Trigonal Ti3CrAl2C2 from first principles

The starting structure is a calculated one from the Open Quantum Materials Database.

The geometry is from r2SCAN (VASP, 520 eV cutoff) under symmetry constraints. Single-point runs followed with RPA@r2SCAN (VASP). Values from the machine-learned potential SevenNet-0 follow a separate relaxation.

Computing times, on virtual CPUs of a shared AMD EPYC server
Method | k-points | One run
r2SCAN (VASP) | 15×15×3 | not given
r2SCAN (GPAW) | 15×15×3 | 3.5 min on 8 CPUs
rSCAN (VASP) | 15×15×3 | not given
RPA@r2SCAN (VASP) | n/a | not given
SevenNet-0 | n/a | under 1 s on 1 CPU
One run is the wall time to compute the 8-atom cell from scratch, at fixed geometry with those k-points, plus any analysis of its bands, orbitals and charges, which differs between methods. The RPA's time for a cell covers about twenty starts of its program, on the primitive cell and several k-meshes, which count as one run.

The properties listed below are for a state with no moment on Cr. The formation energy's elemental references include diamond-cubic C. The RPA's numerical error is about 5 meV per atom in a crystal with a clear gap and 15 in one without, or at times three times that, so it doesn't resolve smaller differences. Its formation energies count from magnetic elements whose own energies can be 0.1 to 0.2 eV per atom off. The density of states is a broadened average over interpolated bands, and can be 20% or more from the value at the Fermi level itself. A review of the runs doubts the density of states, as the average over energy may be far from the value at the Fermi level itself, and can even change the other way.

The crystal is trigonal, P3m1 (No. 156), with a = 3.000 Å, c = 13.401 Å. Its sites are C 1c (2/3, 1/3, 0.4270), 1c (2/3, 1/3, 0.9118); Al 1a (0, 0, 0.6852), 1b (1/3, 2/3, 0.1697); Ti 1a (0, 0, 0.9992), 1a (0, 0, 0.3405), 1b (1/3, 2/3, 0.5149); Cr 1b (1/3, 2/3, 0.8372).

Property | r2SCAN | RPA@r2SCAN | SevenNet-0
Formation energy (eV/atom) | −0.621 | −0.595 | −0.648
Volume per atom (Å³) | 13.06 | n/a | 13.19
Bulk modulus (GPa) | n/a | n/a | 151
Density of states at E_F (states/eV per atom) | 0.42 | n/a | n/a

It has no band gap in r2SCAN, and the states at the Fermi level are mainly Ti d and Cr d.

At 0 K, SevenNet-0 finds no imaginary vibration in a supercell of 32 atoms.